Trigonal RbKGeF6 from first principles

The starting structure is that of K2PtF6 (P-3m1), with Pt replaced by Ge and half of the K replaced by Rb in one ordered arrangement.

How was it computed?
PBE: plane-wave DFT (Quantum ESPRESSO), gave the structure
HSE06@PBE: hybrid DFT (GPAW), at the PBE geometry
PET-MAD-S 1.6: machine-learned potential, relaxed for itself

Computing times, on virtual CPUs of a shared server
Method | k-points | One run
PBE (Quantum ESPRESSO) | 5×5×6 | 2.1 min on 2 CPUs
HSE06@PBE (GPAW) | 3×3×3 | not given
PET-MAD-S 1.6 | n/a | under 1 s on 1 CPU
One run is the wall time to compute the 9-atom cell from scratch, at fixed geometry with those k-points, plus any analysis of its bands, orbitals and charges, which differs between methods.

Where are the atoms?
The crystal is trigonal (P3m1). Its primitive cell in extended XYZ format, in Å:
9
Lattice="5.865 0 0 -2.9325 5.0792 0 0 0 4.9305" pbc="T T T"
F -1.313 4.144 3.867
F 0 1.87 3.867
F 1.313 4.144 3.867
F 1.318 2.625 1.003
F 0 4.908 1.003
F -1.318 2.625 1.003
K 2.933 1.693 3.608
Ge 0 3.386 4.906
Rb 0 0 1.527

Ge has 6 F at 1.84 Å.

What does the calculation predict?
Property | Method and value
Band gap (eV) | PBE gives 5.80, HSE06@PBE gives 8.11
Formation energy (eV/atom) | PBE gives −2.738, PET-MAD-S 1.6 gives −3.019
Volume per atom (Å³) | PBE gives 16.32, PET-MAD-S 1.6 gives 14.82
Bulk modulus (GPa) | PET-MAD-S 1.6 gives 32
Harmonic-mean electron mass (m_e) | PBE gives 0.667
Shear modulus (GPa) | PET-MAD-S 1.6 gives 17
Debye temperature from elasticity (K) | PET-MAD-S 1.6 gives 283
Highest TO phonon at Γ (cm⁻¹) | PBE gives 557, PET-MAD-S 1.6 gives 596

In PBE the gap is nearly direct; the valence edge is mainly F p.

What is known of its stability?
At 0 K, PBE finds no imaginary vibration at the zone centre.